Crystal record: FeCo2C (Pnma)

The starting structure is that of FeCo2B (Pnma), with B replaced by C.

Method
VASP relaxed the atoms and the lattice in PBE, with PBE PAW potentials (C, Fe_pv, Co), a 520 eV cutoff, Gaussian smearing of 0.1 eV and 6×4×6 k-points along the computed cell's own vectors. The spins are collinear and spin–orbit coupling is left out, so no moment has an orbital part. An atom's moment is the part within a sphere round it, so the atoms' moments needn't add up to the cell's. In a test, such moments on V to Ni lay typically 0.2 to 0.4 μB from measured ordered moments. In a test, a search of spin orders like the one below ended with antiparallel spins for three in four known antiferromagnets, and with parallel ones for seven in eight ferromagnets.

Computing times, on virtual CPUs of a shared Intel Xeon server
Method | k-points | Work | Runs | Total CPU time
PBE (VASP) | 6×4×6 | 1 cell of 16 atoms, relaxed | 5 | 3.8 h
A total includes any relaxation, mostly from another method's geometry, and further runs for band edges, spin states, other properties or references, whose cells and meshes can differ.

The PBE formation energy is against the pure elements, each relaxed by the same method, and has no fitted corrections. In a test on known compounds, such values lay typically 0.05 eV per atom from measured enthalpies, and over 0.18 in one case of ten.

Structure
The crystal is orthorhombic (Pnma). Its 16-atom cell in extended XYZ format, in Å:
16
Lattice="4.9233 0 0 0 6.7993 0 0 0 4.4376" pbc="T T T"
C 4.343 1.7 0.303
C 1.881 1.7 1.916
C 0.581 5.099 4.135
C 3.042 5.099 2.521
Fe 2.651 1.7 3.702
Fe 0.189 1.7 2.954
Fe 2.273 5.099 0.736
Fe 4.734 5.099 1.483
Co 3.35 0.477 1.455
Co 0.888 2.923 0.763
Co 1.573 3.877 2.982
Co 4.035 6.322 3.674
Co 1.573 6.322 2.982
Co 4.035 3.877 3.674
Co 3.35 2.923 1.455
Co 0.888 0.477 0.763

Spin moments in μB, in the same order of atoms:
PBE: −0.07 −0.07 −0.07 −0.07 2.12 2.12 2.12 2.12 1.00 1.00 1.00 1.00 1.00 1.00 1.00 1.00

Results
Property | Method and value
Net spin moment of the 16-atom cell | PBE gives 15.95 μB
Formation energy | PBE gives 0.090 eV/atom
Volume | PBE gives 9.28 Å³ per atom

In PBE the state given has parallel spins, and no gap or one of under 0.1 eV. Its spins started with sizes of 3 μB on Fe and 2.5 μB on Co. The crystal was first relaxed from a start with parallel spins, and two other patterns of signs were then tried at that geometry. The first state is the one given. The nearest other had antiparallel spins that cancel, and lay 89 meV per atom of Co or Fe above it. An order that wasn't tried may lie lower. The relaxation kept the symmetry of the atoms and their starting spins. Any distortions of under 0.02 Å were then averaged out.

As the formation energy is positive, the crystal is unstable against its elements in this method.